Relaxed structures: SnGeSSe

In a sheet of SnGeSSe, every Ge atom was replaced by Zn, Cd or Pb. Each began in the structure of SnGeSSe, and the atoms and the in-plane lattice relaxed within its symmetry.

A sheet of SnZnSSe, relaxed in LDA (GPAW):
4
Lattice="3.883 0 0 0 4.4963 0 0 0 15.6399" pbc="T T F"
Sn 0 0.841 6.628
Se 1.942 3.438 6.711
Zn 1.942 2.27 8.774
S 0 1.227 9.228

A sheet of SnCdSSe, relaxed in LDA (GPAW) (doubtful):
4
Lattice="4.1061 0 0 0 4.1979 0 0 0 15.7166" pbc="T T F"
Sn 0 0.861 6.644
Se 2.053 3.216 6.59
Cd 2.053 2.267 8.983
S 0 0.916 9.279

A sheet of SnPbSSe, relaxed in LDA (GPAW):
4
Lattice="4.1539 0 0 0 4.1539 0 0 0 15.8042" pbc="T T F"
Sn 0 0.757 6.592
Se 2.077 2.834 6.598
S 0 0.757 9.15
Pb 2.077 2.834 9.333

A sheet of SnCdSSe, held on the lattice of SnGeSSe, relaxed in LDA (GPAW) (doubtful):
4
Lattice="3.9032 0 0 0 4.253 0 0 0 15.9258" pbc="T T F"
Se 1.952 3.173 6.651
Sn 0 0.844 6.785
Cd 1.952 2.446 9.143
S 0 0.893 9.42
